Crystal record: Y2Cr2B3 (C2/m)

This crystal was modelled from Y2Cr2C3 (C2/m) by replacing C by B.

How was it computed?
Structure relaxed by r2SCAN in our DFT code. Also run on that structure: the hybrid HSE06 (our DFT code) and RPA@r2SCAN (VASP). Relaxed separately: PBEsol (our DFT code).

Computing times, on virtual CPUs of a shared AMD EPYC server
Method | k-points | One run
r2SCAN (our DFT code) | 12×12×7 | 2.3 min on 1 CPU
r2SCAN (VASP) | 12×12×7 | not given
PBEsol (our DFT code) | 12×12×7 | 61 s on 1 CPU
HSE06 (our DFT code) | 10×10×6 | 70 s on 8 CPUs
HSEsol (our DFT code) | 10×10×6 | 58 s on 8 CPUs
RPA@r2SCAN (VASP) | n/a | not given
PBEsol+DMFT (w2dynamics) | 10×10×6 | not given
One run is the wall time to compute the 7-atom cell from scratch, at fixed geometry with those k-points, plus any analysis of its bands, orbitals and charges, which differs between methods. The RPA's time for a cell covers about twenty starts of its program, on the primitive cell and several k-meshes, which count as one run. DMFT's k-points and times are for primitive cells, which can have fewer atoms, and one run covers its bands and all the iterations of its loop.

The properties listed below are for a state with no moment on Cr. The RPA's numerical error is about 5 meV per atom in a crystal with a clear gap and 15 in one without, or at times three times that, so it doesn't resolve smaller differences. Its formation energies count from magnetic elements whose own energies can be 0.1 to 0.2 eV per atom off. HSE06 tends to make a metal's bands too wide and its moments too large, so a GGA is often nearer to measurement. The density of states is a broadened average over interpolated bands, and can be 20% or more from the value at the Fermi level itself.

Where are the atoms?
data_Y2Cr2B3
_symmetry_space_group_name_H-M 'C2/m'
_symmetry_Int_Tables_number 12
_cell_length_a 10.447
_cell_length_b 3.806
_cell_length_c 5.594
_cell_angle_alpha 90
_cell_angle_beta 105.59
_cell_angle_gamma 90
loop_
_atom_site_label
_atom_site_fract_x
_atom_site_fract_y
_atom_site_fract_z
B1 0 0 0
B2 0.3135 0 0.2071
Cr1 0.8404 0 0.1116
Y1 0.6005 0 0.3042

What is known of its stability?
At 0 K, PBEsol finds almost no stiffness against one strain.

What does the calculation predict?
Property | Method and value
Formation energy (eV/atom) | r2SCAN gives −0.113, PBEsol gives −0.112, RPA@r2SCAN gives −0.158
Volume per atom (Å³) | r2SCAN gives 15.30, PBEsol gives 14.92
Density of states at E_F (states/eV per atom) | r2SCAN gives 0.59, HSE06 gives 0.39, PBEsol gives 0.64
Highest phonon at Γ (cm⁻¹) | PBEsol gives 771

It has no band gap in r2SCAN, and the states at the Fermi level are mainly Cr d. It has none in HSE06 or HSEsol either. Dynamical mean-field theory (PBEsol+DMFT in w2dynamics; U = 4.5 eV and J = 0.7 eV on Cr d) describes the paramagnet at 600 K. Such results depend on U and J. The paramagnet is a Fermi liquid. It has a mass enhancement of 1.3 and no large unscreened d moment.